Monoclinic Li2Tl2SSe3 from first principles

This crystal was derived from Li2In2STe3 (C2) by replacing In by Tl, then replacing Te by Se.

We optimised the atoms and lattice with plane-wave HSE06 in our DFT code, keeping the symmetry. For comparison we relaxed it with r2SCAN (our DFT code) and the machine-learned potential MACE-MPA-0+D3(BJ).

Computing times, on virtual CPUs of a shared AMD EPYC server
Method | k-points | One run
HSE06 (our DFT code) | 4×4×4 | 78 s on 2 CPUs
r2SCAN (our DFT code) | 5×5×5 | 79 s on 1 CPU
r2SCAN+D4 (VASP) | 5×5×5 | not given
HSEsol (our DFT code) | 3×3×3 | 72 s on 1 CPU
MACE-MPA-0+D3(BJ) | n/a | under 1 s on 1 CPU
One run is the wall time to compute the 8-atom cell from scratch, at fixed geometry with those k-points, plus any analysis of its bands, orbitals and charges, which differs between methods. Semilocal runs correct the energies, forces and stresses of HSE06 (our DFT code) and HSEsol (our DFT code) for a coarse k-mesh, and a single run's time leaves them out.

Spin-orbit coupling is left out of the properties listed below, though the crystal holds Tl. The formation energy's elemental references include the S8 molecule.

Property | Method and value
Band gap (eV) | HSE06 gives 1.73, r2SCAN gives 1.21
Formation energy (eV/atom) | HSE06 gives −0.720, r2SCAN gives −0.750, MACE-MPA-0+D3(BJ) gives −0.656
Volume per atom (Å³) | HSE06 gives 26.30, r2SCAN gives 26.40, MACE-MPA-0+D3(BJ) gives 25.56
Bulk modulus (GPa) | MACE-MPA-0+D3(BJ) gives 34
Harmonic-mean electron mass (m_e) | r2SCAN gives 0.225

In HSE06 the gap is direct. Local-orbital optB88-vdW in the program CP2K disagrees on the band gap, giving 0.73 eV. mBEEF in the program VASP has no result, as its relaxation didn't settle in 14 steps.

At 0 K, HSE06 finds no imaginary vibration at the zone centre.

The crystal is monoclinic (C2). Its primitive cell in extended XYZ format, in Å:
8
Lattice="-2.994 -6.6189 -0.084 2.994 -6.6189 -0.084 0 2.5448 5.3406" pbc="T T T"
Li -0.092 0.613 4.535
Li -0.092 -11.306 0.638
S -1.68 -5.346 2.586
Tl -0.188 -7.312 1.912
Tl -0.188 -3.381 3.261
Se 1.418 -6.619 -0.084
Se 1.323 -7.965 3.991
Se 1.323 -2.728 1.182